Crystal record: ZnTlAlSe2STe (P1)

This crystal was derived from ZnGaAlSe3Te (P1) by replacing Ga by Tl, then replacing 33.3% of the Se by S in an ordered pattern.

How was it computed?
Our DFT code relaxed the cell in HSE06, with our DFT code's soft PAW datasets, plane waves to 420 eV, Gaussian smearing of 0.02 eV, and energies, forces and stresses corrected to twice the k-points along each axis by r2SCAN's change. A copy was also relaxed with r2SCAN (our DFT code).

Computing times, on virtual CPUs of a shared AMD EPYC server
Method | k-points | One run
HSE06 (our DFT code) | 4×4×3 | 96 s on 2 CPUs
r2SCAN (our DFT code) | 5×5×4 | 1.9 min on 1 CPU
r2SCAN+rVV10 (our DFT code) | 5×5×4 | 50 s on 1 CPU
DD-r2SCANH (our DFT code) | 3×3×2 | 69 s on 1 CPU
One run is the wall time to compute the 7-atom cell from scratch, at fixed geometry with those k-points, plus any analysis of its bands, orbitals and charges, which differs between methods. One run of DD-r2SCANH (our DFT code) leaves out the run for its permittivity. Semilocal runs correct the energies, forces and stresses of HSE06 (our DFT code) for a coarse k-mesh, and a single run's time leaves them out.

Spin-orbit coupling is left out of the properties listed below, though the crystal holds Te and Tl. The formation energy's elemental references include the S8 molecule.

Where are the atoms?
data_ZnTlAlSe2STe
_symmetry_space_group_name_H-M 'P1'
_symmetry_Int_Tables_number 1
_cell_length_a 5.639
_cell_length_b 5.665
_cell_length_c 7.03
_cell_angle_alpha 111.71
_cell_angle_beta 112.19
_cell_angle_gamma 90.6
loop_
_atom_site_label
_atom_site_fract_x
_atom_site_fract_y
_atom_site_fract_z
Al1 0.4738 0.5184 0.9974
Zn1 0.9988 0.9923 0.9962
Tl1 0.2298 0.7446 0.4924
S1 0.1213 0.6265 0.7773
Se1 0.3812 0.3524 0.2359
Se2 0.8216 0.8855 0.2352
Te1 0.6405 0.1683 0.7319

What is known of its stability?
At 0 K, HSE06 finds no imaginary vibration at the zone centre.

What does the calculation predict?
Property | Method and value
Band gap (eV) | HSE06 gives 1.57, r2SCAN gives 1.03
Formation energy (eV/atom) | HSE06 gives −0.640, r2SCAN gives −0.651
Volume per atom (Å³) | HSE06 gives 27.17, r2SCAN gives 27.09

In HSE06 the gap is direct. PBEsol in our DFT code disagrees on the band gap, giving 0.52 eV. TM in the program VASP has no result, as its relaxation didn't settle in 14 steps.